Relaxed structures: NiSi

Films of NiSi with (010) faces were cut to different thicknesses. Each has the bulk's composition, and bare surfaces. The in-plane lattice was held at the bulk's, and all atoms relaxed.

The (010) surface of NiSi (Pmmn), 6.5 Å film, relaxed in PBEsol (VASP):
8
Lattice="4.678 0 0 0 2.9452 0 0 0 17.9076" pbc="T T F"
Si 0.697 1.473 6.516
Ni 3.038 1.473 6.634
Si 3.932 0 8.106
Ni 1.579 0 8.155
Si 0.746 1.473 9.802
Ni 3.099 1.473 9.753
Ni 1.64 0 11.274
Si 3.981 0 11.392

The (010) surface of NiSi (Pmmn), 6.5 Å film, relaxed in vdW-DF2 (SIESTA):
8
Lattice="4.7977 0 0 0 3.2789 0 0 0 17.9076" pbc="T T F"
Si 0.716 1.639 6.566
Ni 3.123 1.639 6.742
Si 4.023 0 8.1
Ni 1.588 0 8.165
Ni 3.21 1.639 9.743
Si 0.774 1.639 9.808
Ni 1.675 0 11.165
Si 4.081 0 11.341

The (010) surface of NiSi (Pmmn), 8.2 Å film, relaxed in PBEsol (VASP):
10
Lattice="4.678 0 0 0 2.9452 0 0 0 19.5434" pbc="T T F"
Si 0.72 1.473 6.508
Ni 3.057 1.473 6.635
Si 3.951 0 8.106
Ni 1.601 0 8.158
Si 0.756 1.473 9.772
Ni 3.108 1.473 9.772
Ni 1.601 0 11.385
Si 3.951 0 11.438
Ni 3.057 1.473 12.908
Si 0.72 1.473 13.035

The (010) surface of NiSi (Pmmn), 8.2 Å film, relaxed in vdW-DF2 (SIESTA):
10
Lattice="4.7977 0 0 0 3.2789 0 0 0 19.5434" pbc="T T F"
Si 0.747 1.639 6.549
Ni 3.142 1.639 6.748
Si 4.049 0 8.104
Ni 1.616 0 8.197
Si 0.777 1.639 9.772
Ni 3.213 1.639 9.772
Ni 1.616 0 11.347
Si 4.049 0 11.44
Ni 3.142 1.639 12.796
Si 0.747 1.639 12.994

The (010) surface of NiSi (Pmmn), 9.8 Å film, relaxed in PBEsol (VASP):
12
Lattice="4.678 0 0 0 2.9452 0 0 0 21.1793" pbc="T T F"
Si 0.697 1.473 6.493
Ni 3.036 1.473 6.637
Si 3.934 0 8.103
Ni 1.579 0 8.155
Si 0.739 1.473 9.773
Ni 3.079 1.473 9.771
Ni 1.599 0 11.408
Si 3.939 0 11.406
Ni 3.099 1.473 13.025
Si 0.744 1.473 13.076
Ni 1.642 0 14.542
Si 3.981 0 14.686

The (010) surface of NiSi (Pmmn), 9.8 Å film, relaxed in vdW-DF2 (SIESTA):
12
Lattice="4.7977 0 0 0 3.2789 0 0 0 21.1793" pbc="T T F"
Si 0.751 1.639 6.576
Ni 3.141 1.639 6.783
Si 4.046 0 8.129
Ni 1.615 0 8.23
Si 0.761 1.639 9.783
Ni 3.184 1.639 9.816
Ni 1.613 0 11.363
Si 4.037 0 11.397
Ni 3.183 1.639 12.95
Si 0.752 1.639 13.05
Ni 1.657 0 14.397
Si 4.047 0 14.604

The (010) surface of NiSi (Pmmn), 11.5 Å film, relaxed in PBEsol (VASP):
14
Lattice="4.678 0 0 0 2.9452 0 0 0 22.8151" pbc="T T F"
Si 0.714 1.473 6.491
Ni 3.047 1.473 6.64
Si 3.95 0 8.094
Ni 1.593 0 8.167
Si 0.75 1.473 9.773
Ni 3.097 1.473 9.773
Ni 1.622 0 11.408
Si 3.953 0 11.408
Si 0.75 1.473 13.042
Ni 3.097 1.473 13.042
Ni 1.593 0 14.648
Si 3.95 0 14.721
Ni 3.047 1.473 16.175
Si 0.714 1.473 16.324

The (010) surface of NiSi (Pmmn), 11.5 Å film, relaxed in vdW-DF2 (SIESTA):
14
Lattice="4.7977 0 0 0 3.2789 0 0 0 22.8151" pbc="T T F"
Si 0.742 1.639 6.593
Ni 3.14 1.639 6.803
Si 4.044 0 8.146
Ni 1.614 0 8.245
Si 0.773 1.639 9.805
Ni 3.189 1.639 9.836
Ni 1.638 0 11.408
Si 4.051 0 11.408
Si 0.773 1.639 13.01
Ni 3.189 1.639 12.979
Ni 1.614 0 14.57
Si 4.044 0 14.669
Ni 3.14 1.639 16.012
Si 0.742 1.639 16.222
